Computed properties of Nb2VMn (Fm-3m)

Nb2VMn was derived from Nb2CrMn (Fm-3m) by replacing Cr by V.

Method
r2SCAN: meta-GGA DFT (our DFT code), gave the structure
HSE06: hybrid DFT (our DFT code), relaxed for itself
PBEsol: plane-wave DFT (our DFT code), relaxed for itself
MACE-MPA-0: machine-learned potential, relaxed for itself

Computing times, on virtual CPUs of a shared AMD EPYC server
Method | k-points | One run
r2SCAN (our DFT code) | 11×11×11 | 16 s on 1 CPU
r2SCAN (GPAW) | 11×11×11 | not given
PBEsol (our DFT code) | 11×11×11 | 15 s on 1 CPU
SCAN (VASP) | 11×11×11 | not given
HSE06 (our DFT code) | 9×9×9 | 34 s on 4 CPUs
HSEsol (our DFT code) | 9×9×9 | 31 s on 4 CPUs
RPA@PBEsol (VASP) | n/a | not given
MACE-MPA-0 | n/a | under 1 s on 1 CPU
One run is the wall time to compute the 4-atom cell from scratch, at fixed geometry with those k-points, plus any analysis of its bands, orbitals and charges, which differs between methods. The RPA's time for a cell covers about twenty starts of its program, on the primitive cell and several k-meshes, which count as one run.

The properties listed below are for a state with no moment on Mn. The formation energy's elemental references include antiferromagnetic fcc Mn. HSE06 tends to make a metal's bands too wide and its moments too large, so a GGA is often nearer to measurement. The density of states is a broadened average over interpolated bands, and can be 20% or more from the value at the Fermi level itself. A review of the runs doubts the formation energy and density of states from HSE06 (our DFT code) and HSEsol (our DFT code), as a missing or small moment may come from starting with too little spin, or none.

Structure
The crystal is cubic (Fm-3m). Its primitive cell in extended XYZ format, in Å:
4
Lattice="3.0963 2.1894 2.1894 3.0963 2.1894 -2.1894 0 4.3788 0" pbc="T T T"
V 0 0 0
Mn 3.096 4.379 0
Nb 1.548 2.189 0
Nb 4.644 6.568 0

Properties
Formation energy (eV/atom): r2SCAN gives 0.054, HSE06 gives 0.377, PBEsol gives −0.051, MACE-MPA-0 gives −0.060
Volume per atom (Å³): r2SCAN gives 14.84, HSE06 gives 14.66, PBEsol gives 14.49, MACE-MPA-0 gives 15.13
Bulk modulus (GPa): PBEsol gives 212, MACE-MPA-0 gives 193
Density of states at E_F (states/eV per atom): r2SCAN gives 1.06, HSE06 gives 0.96, PBEsol gives 1.04
Shear modulus (GPa): PBEsol gives 54, MACE-MPA-0 gives 55
Debye temperature from elasticity (K): PBEsol gives 351, MACE-MPA-0 gives 356

It has no band gap in r2SCAN, and the states at the Fermi level are mainly V d, Nb d and Mn d. It has none in HSE06 or HSEsol either.

Stability
At 0 K, r2SCAN finds no imaginary vibration at the zone centre, though HSE06 finds almost no stiffness against one strain. In r2SCAN it is unstable against its elements. The RPA's numerical error is about 5 meV per atom in a crystal with a clear gap and 15 in one without (40 in a magnetic metal), or at times three times that, so it doesn't resolve smaller differences. Its formation energies count from magnetic elements whose own energies can be 0.1 to 0.2 eV per atom off. In RPA@PBEsol (VASP), at the r2SCAN geometry and so with some strain energy, this crystal's formation energy from the elements is −0.052 eV/atom.